Relaxed structures: TaCo3

Films of TaCo3 with (111) faces were cut to different thicknesses. Each has the bulk's composition, and bare surfaces. The in-plane lattice was held at the bulk's, and all atoms relaxed.

The (111) surface of TaCo3 (Pm-3m), 4.1 Å film, relaxed in PBEsol:
8
Lattice="5.0759 0 0 -2.538 4.3959 0 0 0 15.0722" pbc="T T F"
Co 0 1.483 6.572
Ta 2.538 1.465 6.562
Co -1.253 3.654 6.572
Co 1.253 3.654 6.572
Co 1.285 0.742 8.5
Co 3.791 0.742 8.5
Ta 0 2.931 8.51
Co 2.538 2.913 8.5

The (111) surface of TaCo3 (Pm-3m), 6.2 Å film, relaxed in PBEsol:
12
Lattice="5.0759 0 0 -2.538 4.3959 0 0 0 17.1445" pbc="T T F"
Ta 2.538 1.465 6.545
Co 0 1.459 6.564
Co -1.274 3.666 6.564
Co 1.274 3.666 6.564
Co 1.269 0.733 8.572
Co 3.807 0.733 8.572
Ta 0 2.931 8.572
Co 2.538 2.931 8.572
Ta 0 0 10.599
Co 2.538 0.006 10.581
Co 1.274 2.195 10.581
Co 3.802 2.195 10.581

The (111) surface of TaCo3 (Pm-3m), 8.3 Å film, relaxed in PBEsol:
16
Lattice="5.0759 0 0 -2.538 4.3959 0 0 0 19.2167" pbc="T T F"
Co 0 1.445 6.565
Ta 2.538 1.465 6.56
Co -1.286 3.673 6.565
Co 1.286 3.673 6.565
Ta 0 2.931 8.535
Co 1.285 0.742 8.575
Co 3.791 0.742 8.575
Co 2.538 2.912 8.575
Co 2.538 0.019 10.642
Co 1.285 2.189 10.642
Co 3.791 2.189 10.642
Ta 0 0 10.681
Co 0 1.485 12.652
Ta 2.538 1.465 12.657
Co -1.252 3.653 12.652
Co 1.252 3.653 12.652

The (111) surface of TaCo3 (Pm-3m), 10.4 Å film, relaxed in PBEsol:
20
Lattice="5.0759 0 0 -2.538 4.3959 0 0 0 21.289" pbc="T T F"
Co 0 1.447 6.565
Ta 2.538 1.465 6.555
Co -1.285 3.672 6.565
Co 1.285 3.672 6.565
Ta 0 2.931 8.545
Co 1.288 0.744 8.576
Co 3.788 0.744 8.576
Co 2.538 2.909 8.576
Ta 0 0 10.644
Co 2.538 0 10.644
Co -1.269 2.198 10.644
Co 1.269 2.198 10.644
Co 0 1.487 12.713
Ta 2.538 1.465 12.744
Co -1.25 3.652 12.713
Co 1.25 3.652 12.713
Co 1.253 0.723 14.724
Co 3.823 0.723 14.724
Ta 0 2.931 14.734
Co 2.538 2.949 14.724
